Crystal record: Sr2CaPbTe4 (P2/m)

The starting structure is a calculated one from the Alexandria database (agm004834748).

We optimised the atoms and lattice with plane-wave r2SCAN in our DFT code, keeping the symmetry. We then ran G0W0@r2SCAN (VASP) on the result. For comparison we relaxed it with PBEsol (our DFT code) and the machine-learned potential MACE-MPA-0.

Computing times, on virtual CPUs of a shared AMD EPYC server
Method | k-points | One run
r2SCAN (our DFT code) | 4×6×4 | 71 s on 1 CPU
PBEsol (our DFT code) | 4×6×4 | 52 s on 1 CPU
LAK (VASP) | 4×6×4 | not given
RS-DDH (VASP) | 2×3×2 | not given
HSE06 (our DFT code) | 2×4×2 | 97 s on 1 CPU
G0W0@r2SCAN (VASP) | 2×4×2 | not given
evGW0@r2SCAN (VASP) | 2×3×2 | not given
MACE-MPA-0 | n/a | under 1 s on 1 CPU
One run is the wall time to compute the 8-atom cell from scratch, at fixed geometry with those k-points, plus any analysis of its bands, orbitals and charges, which differs between methods. One run of RS-DDH (VASP) leaves out the run for its permittivity. Semilocal runs correct the energies, forces and stresses of HSE06 (our DFT code) for a coarse k-mesh, and a single run's time leaves them out.

The G0W0@r2SCAN gap is rough, as its basis and k-mesh aren't fully converged. Spin-orbit coupling is left out of the properties listed below, though the crystal holds Pb and Te.

The crystal is monoclinic (P2/m). Its primitive cell in POSCAR format:
Sr2CaPbTe4
1.0
-2.6826 0 -7.6071
0 4.6587 0
8.0874 0 0.0021
Ca Sr Te Pb
1 2 4 1
Direct
0.5 0.5 0
0 0 0
0 0.5 0.5
0.2603 0 0.7569
0.7397 0 0.2431
0.2578 0.5 0.2487
0.7422 0.5 0.7513
0.5 0 0.5

Sr has 6 Te at 3.32 to 3.36 Å; Ca has 6 Te at 3.24 Å.

At 0 K, r2SCAN finds no imaginary vibration at the zone centre.

Property | r2SCAN | G0W0@r2SCAN | PBEsol | MACE-MPA-0
Band gap (eV) | 2.47 | 3.03 | 1.93 | n/a
Formation energy (eV/atom) | −1.615 | n/a | −1.363 | −1.401
Volume per atom (Å³) | 35.82 | n/a | 34.32 | 36.10
Mean static permittivity | 17.3 | n/a | 17.0 | n/a
Bulk modulus (GPa) | n/a | n/a | 39 | 36
Long-wavelength refractive index | 2.65 | n/a | 2.86 | n/a
Shear modulus (GPa) | n/a | n/a | 22 | 22

In r2SCAN the valence edge is mainly Te p; the conduction edge is mainly Sr d and Ca d. The self-consistent evGW0@r2SCAN in the program VASP gives a band gap of 3.07 eV.